Computed properties of Zr3Au2Zn4 (C2/m)

The starting structure is a calculated one from the Alexandria database (agm005611256).

We optimised the atoms and lattice with plane-wave r2SCAN in our DFT code, keeping the symmetry. We then ran the hybrid HSE06 (our DFT code) on the result. For comparison we relaxed it with PBEsol (our DFT code).

Computing times, on virtual CPUs of a shared AMD EPYC server
Method | k-points | One run
r2SCAN (our DFT code) | 9×9×5 | 2 min on 1 CPU
r2SCAN (VASP) | 9×9×5 | not given
PBEsol (our DFT code) | 9×9×5 | 70 s on 1 CPU
r2SCAN+SOC (our DFT code) | 9×9×5 | 2 min on 4 CPUs
HSE06 (our DFT code) | 9×9×5 | 1.9 min on 12 CPUs
HISS (our DFT code) | 9×9×5 | 83 s on 12 CPUs
One run is the wall time to compute the 9-atom cell from scratch, at fixed geometry with those k-points, plus any analysis of its bands, orbitals and charges, which differs between methods.

HSE06 tends to make a metal's bands too wide and its moments too large, so a GGA is often nearer to measurement. The density of states is a broadened average over interpolated bands, and can be 20% or more from the value at the Fermi level itself.

The crystal is monoclinic (C2/m). Its primitive cell in JSON:
{"lattice_angstrom": [[4.9, -2.2462, 0.0329], [4.9, 2.2462, 0.0329], [-4.4327, 0.0, 7.0719]], "species": ["Zn", "Zn", "Zn", "Zn", "Zr", "Zr", "Zr", "Au", "Au"], "fractional": [[0.0616, 0.0616, 0.399], [0.9384, 0.9384, 0.601], [0.2822, 0.2822, 0.9541], [0.7178, 0.7178, 0.0459], [0.0, 0.0, 0.0], [0.3346, 0.3346, 0.3314], [0.6654, 0.6654, 0.6686], [0.3879, 0.3879, 0.7233], [0.6121, 0.6121, 0.2767]]}

At 0 K, PBEsol finds no imaginary vibration at the zone centre.

Property | Method and value
Formation energy (eV/atom) | r2SCAN gives −0.454, PBEsol gives −0.451
Volume per atom (Å³) | r2SCAN gives 17.37, PBEsol gives 16.89
Bulk modulus (GPa) | PBEsol gives 128
Density of states at E_F (states/eV per atom) | r2SCAN gives 0.63, HSE06 gives 0.55, PBEsol gives 0.58
Shear modulus (GPa) | PBEsol gives 56
Debye temperature from elasticity (K) | PBEsol gives 306

It has no band gap in r2SCAN. It has none in HSE06 or HISS either.